Relaxed structures: Co2AgCu4

The amount of Fe in Co2AgCu4 was varied, by putting it in place of one Co atom (site 1 of 2) in cells of 28 and 14 atoms. In each cell the atoms and the lattice relaxed.

Fe substituting for Co (site 1 of 2) in Co2AgCu4 (R3m), 12.5% Fe, spin-polarized, relaxed in r2SCAN:
{"group": "R3m", "cell": {"a": 5.16, "c": 44.868}, "sites": [["Ag", "3a", 0, 0, 0.1442], ["Ag", "9b", 0.0001, 0.5, 0.1426], ["Co", "3a", 0, 0, 0.286], ["Co", "9b", 0.0003, 0.5001, 0.7119], ["Co", "9b", 0.1668, 0.3337, 0.6196], ["Cu", "3a", 0, 0, 0.4239], ["Cu", "3a", 0, 0, 0.5739], ["Cu", "3a", 0, 0, 0.8616], ["Cu", "3a", 0, 0, 0.9991], ["Cu", "9b", 0.0004, 0.5002, 0.5737], ["Cu", "9b", 0.0011, 0.5005, 0.9989], ["Cu", "9b", 0.1673, 0.3347, 0.1952], ["Cu", "9b", 0.1676, 0.3351, 0.7578], ["Fe", "3a", 0, 0, 0.712]]}

Fe substituting for Co (site 1 of 2) in Co2AgCu4 (R3m), 12.5% Fe, spin-polarized, relaxed in PBEsol:
{"group": "R3m", "cell": {"a": 5.127, "c": 44.176}, "sites": [["Ag", "3a", 0, 0, 0.8562], ["Ag", "9b", 0.1667, 0.3334, 0.1908], ["Co", "3a", 0, 0, 0.7137], ["Co", "9b", 0.0003, 0.5001, 0.7135], ["Co", "9b", 0.1668, 0.3336, 0.6217], ["Cu", "3a", 0, 0, 0.0009], ["Cu", "3a", 0, 0, 0.1384], ["Cu", "3a", 0, 0, 0.4256], ["Cu", "3a", 0, 0, 0.5765], ["Cu", "9b", 0.001, 0.5005, 0.1382], ["Cu", "9b", 0.0016, 0.5008, 0.5759], ["Cu", "9b", 0.1668, 0.3337, 0.7591], ["Cu", "9b", 0.167, 0.334, 0.3345], ["Fe", "3a", 0, 0, 0.2882]]}

Fe substituting for Co (site 1 of 2) in Co2AgCu4 (R3m), 25% Fe, spin-polarized, relaxed in r2SCAN:
14
Lattice="1.2918 2.2374 0 2.5835 0 0 1.2918 0.7458 -29.9452" pbc="T T T"
Cu 1.292 0.746 -29.912
Co 2.584 1.492 -27.843
Cu 3.875 2.237 -25.789
Cu 1.292 0.746 -23.758
Ag 2.584 1.492 -21.423
Cu 3.875 2.237 -19.089
Fe 1.292 0.746 -17.005
Cu 2.584 1.492 -14.9
Co 3.875 2.237 -12.826
Cu 1.292 0.746 -10.775
Cu 2.584 1.492 -8.745
Ag 3.875 2.237 -6.411
Cu 1.292 0.746 -4.079
Co 2.584 1.492 -2.035

Fe substituting for Co (site 1 of 2) in Co2AgCu4 (R3m), 25% Fe, spin-polarized, relaxed in PBEsol:
14
Lattice="1.2824 2.2212 0 2.5649 0 0 1.2824 0.7404 -29.4888" pbc="T T T"
Cu 1.282 0.74 -29.458
Co 2.565 1.481 -27.436
Cu 3.847 2.221 -25.426
Cu 1.282 0.74 -23.401
Ag 2.565 1.481 -21.093
Cu 3.847 2.221 -18.782
Fe 1.282 0.74 -16.733
Cu 2.565 1.481 -14.668
Co 3.847 2.221 -12.643
Cu 1.282 0.74 -10.632
Cu 2.565 1.481 -8.607
Ag 3.847 2.221 -6.3
Cu 1.282 0.74 -3.996
Co 2.565 1.481 -1.992
